Crystal record: Bi2AsPO8 (C2)

Bi2AsPO8 was built from Au2AsPO8 (C2; itself made from AuPO4 by substitution) by replacing Au by Bi.

How was it computed?
PBE: plane-wave DFT (VASP), gave the structure
PBE0@PBE: hybrid DFT (GPAW), at the PBE geometry
r2SCAN: meta-GGA DFT (VASP), at the PBE geometry

Computing times, on virtual CPUs of a shared server
Method | k-points | One run
PBE (VASP) | 5×5×3 | not given
r2SCAN (VASP) | 5×5×3 | not given
PBE0@PBE (GPAW) | 3×3×2 | 2.2 min on 4 CPUs
One run is the wall time to compute the 12-atom cell from scratch, at fixed geometry with those k-points, plus any analysis of its bands, orbitals and charges, which differs between methods.

An atom moved by 0.9 Å as the cell relaxed, so its bonds may not be those that it was built with. The cell's proportions changed by 32% as it relaxed. The PBE0@PBE k-mesh misses a band edge, which was reached by a step of 0.13 eV along the PBE bands. Spin-orbit coupling is left out of the properties listed below, though the crystal holds Bi. The formation energy's elemental references include orthorhombic P. In PBE, the conduction edge lies off the points of symmetry and was only roughly located, which at times puts the electron mass 10% or more off.

What does the calculation predict?
Property | Method and value
Band gap (eV) | PBE gives 3.38, PBE0@PBE gives 5.47, r2SCAN gives 3.82
Formation energy (eV/atom) | PBE gives −1.577
Volume per atom (Å³) | PBE gives 14.90
Harmonic-mean electron mass (m_e) | PBE gives 0.875

In PBE the gap is indirect; the valence edge is mainly O p. Local-orbital LDA in the program SIESTA has no result, as it relaxes the parent to another structure. The machine-learned potential SevenNet-0+D3(BJ) has no result, as it relaxes the parent to another structure.

Where are the atoms?
data_Bi2AsPO8
_symmetry_space_group_name_H-M 'C2'
_symmetry_Int_Tables_number 5
_cell_length_a 8.366
_cell_length_b 5.167
_cell_length_c 8.308
_cell_angle_alpha 90
_cell_angle_beta 95.42
_cell_angle_gamma 90
loop_
_atom_site_label
_atom_site_fract_x
_atom_site_fract_y
_atom_site_fract_z
O1 0.0065 0.2197 0.1706
O2 0.0288 0.7346 0.3523
O3 0.1695 0.8362 0.0255
O4 0.153 0.0806 0.5348
P1 0 0.9083 0.5
As1 0 0.0259 0
Bi1 0.1973 0.4119 0.7247